Relaxed structures: Zr2CN

In strained Zr2CN, one N atom in 8 was replaced by B, O or S. All runs used one cell of 32 atoms, in which the atoms and the lattice normal to the strained plane relaxed.

Zr2CN (Pmmm), under +3% of biaxial strain in the (100) plane ({110} on the underlying cubic axes), relaxed in PBEsol:
{"group": "Pmmm", "cell": {"a": 3.212, "b": 3.358, "c": 4.751}, "sites": [["C", "1h", 0.5, 0.5, 0.5], ["N", "1a", 0, 0, 0], ["Zr", "1c", 0, 0, 0.5], ["Zr", "1f", 0.5, 0.5, 0]]}

Zr2CN (Pmmm), under +3% of biaxial strain in the (100) plane ({110} on the underlying cubic axes), relaxed in r2SCAN:
{"group": "Pmmm", "cell": {"a": 3.253, "b": 3.358, "c": 4.751}, "sites": [["C", "1h", 0.5, 0.5, 0.5], ["N", "1a", 0, 0, 0], ["Zr", "1c", 0, 0, 0.5], ["Zr", "1f", 0.5, 0.5, 0]]}

B substituting for N in Zr2CN (Pmmm), under +3% of biaxial strain in the (100) plane ({110} on the underlying cubic axes), 1 in 8, relaxed in PBEsol:
{"group": "Fmmm", "cell": {"a": 9.501, "b": 12.927, "c": 13.433}, "sites": [["B", "4a", 0, 0, 0], ["C", "32p", 0.248, 0.1256, 0.3743], ["N", "4b", 0, 0, 0.5], ["N", "8c", 0, 0.25, 0.25], ["N", "8h", 0, 0.2477, 0.5], ["N", "8i", 0, 0, 0.2517], ["Zr", "8d", 0.25, 0, 0.25], ["Zr", "8e", 0.25, 0.25, 0], ["Zr", "8f", 0.25, 0.25, 0.25], ["Zr", "8g", 0.2477, 0, 0.5], ["Zr", "16m", 0, 0.1255, 0.3748], ["Zr", "16m", 0, 0.1259, 0.1259]]}

B substituting for N in Zr2CN (Pmmm), under +3% of biaxial strain in the (100) plane ({110} on the underlying cubic axes), 1 in 8, relaxed in r2SCAN:
{"group": "Fmmm", "cell": {"a": 9.501, "b": 13.094, "c": 13.433}, "sites": [["B", "4a", 0, 0, 0], ["C", "32p", 0.2477, 0.1257, 0.3742], ["N", "4b", 0, 0, 0.5], ["N", "8c", 0, 0.25, 0.25], ["N", "8h", 0, 0.2474, 0.5], ["N", "8i", 0, 0, 0.2521], ["Zr", "8d", 0.25, 0, 0.25], ["Zr", "8e", 0.25, 0.25, 0], ["Zr", "8f", 0.25, 0.25, 0.25], ["Zr", "8g", 0.2482, 0, 0.5], ["Zr", "16m", 0, 0.1252, 0.1252], ["Zr", "16m", 0, 0.1256, 0.3746]]}

O substituting for N in Zr2CN (Pmmm), under +3% of biaxial strain in the (100) plane ({110} on the underlying cubic axes), 1 in 8, relaxed in PBEsol:
{"group": "Fmmm", "cell": {"a": 9.501, "b": 12.84, "c": 13.433}, "sites": [["C", "32p", 0.2488, 0.1246, 0.1245], ["N", "4b", 0, 0, 0.5], ["N", "8c", 0, 0.25, 0.25], ["N", "8h", 0, 0.2484, 0], ["N", "8i", 0, 0, 0.2495], ["O", "4a", 0, 0, 0], ["Zr", "8d", 0.25, 0, 0.25], ["Zr", "8e", 0.25, 0.25, 0], ["Zr", "8f", 0.25, 0.25, 0.25], ["Zr", "8g", 0.2414, 0, 0.5], ["Zr", "16m", 0, 0.1253, 0.3737], ["Zr", "16m", 0, 0.1281, 0.1291]]}

O substituting for N in Zr2CN (Pmmm), under +3% of biaxial strain in the (100) plane ({110} on the underlying cubic axes), 1 in 8, relaxed in r2SCAN:
{"group": "Fmmm", "cell": {"a": 9.501, "b": 13.007, "c": 13.433}, "sites": [["C", "32p", 0.2487, 0.1245, 0.1244], ["N", "4b", 0, 0, 0.5], ["N", "8c", 0, 0.25, 0.25], ["N", "8h", 0, 0.2486, 0], ["N", "8i", 0, 0, 0.2494], ["O", "4a", 0, 0, 0], ["Zr", "8d", 0.25, 0, 0.25], ["Zr", "8e", 0.25, 0.25, 0], ["Zr", "8f", 0.25, 0.25, 0.25], ["Zr", "8g", 0.242, 0, 0.5], ["Zr", "16m", 0, 0.1255, 0.3737], ["Zr", "16m", 0, 0.1285, 0.1293]]}

S substituting for N in Zr2CN (Pmmm), under +3% of biaxial strain in the (100) plane ({110} on the underlying cubic axes), 1 in 8, relaxed in PBEsol:
{"group": "Fmmm", "cell": {"a": 9.501, "b": 13.016, "c": 13.433}, "sites": [["C", "32p", 0.2495, 0.125, 0.3751], ["N", "4b", 0, 0, 0.5], ["N", "8c", 0, 0.25, 0.25], ["N", "8h", 0, 0.2495, 0.5], ["N", "8i", 0, 0, 0.2508], ["S", "4a", 0, 0, 0], ["Zr", "8d", 0.25, 0, 0.25], ["Zr", "8e", 0.25, 0.25, 0], ["Zr", "8f", 0.25, 0.25, 0.25], ["Zr", "8g", 0.2342, 0, 0.5], ["Zr", "16m", 0, 0.1258, 0.3733], ["Zr", "16m", 0, 0.1325, 0.1341]]}

S substituting for N in Zr2CN (Pmmm), under +3% of biaxial strain in the (100) plane ({110} on the underlying cubic axes), 1 in 8, relaxed in r2SCAN:
{"group": "Fmmm", "cell": {"a": 9.501, "b": 13.193, "c": 13.433}, "sites": [["C", "32p", 0.2493, 0.1249, 0.3751], ["N", "4b", 0, 0, 0.5], ["N", "8c", 0, 0.25, 0.25], ["N", "8h", 0, 0.2493, 0.5], ["N", "8i", 0, 0, 0.2507], ["S", "4a", 0, 0, 0], ["Zr", "8d", 0.25, 0, 0.25], ["Zr", "8e", 0.25, 0.25, 0], ["Zr", "8f", 0.25, 0.25, 0.25], ["Zr", "8g", 0.2337, 0, 0.5], ["Zr", "16m", 0, 0.1263, 0.3731], ["Zr", "16m", 0, 0.1331, 0.134]]}
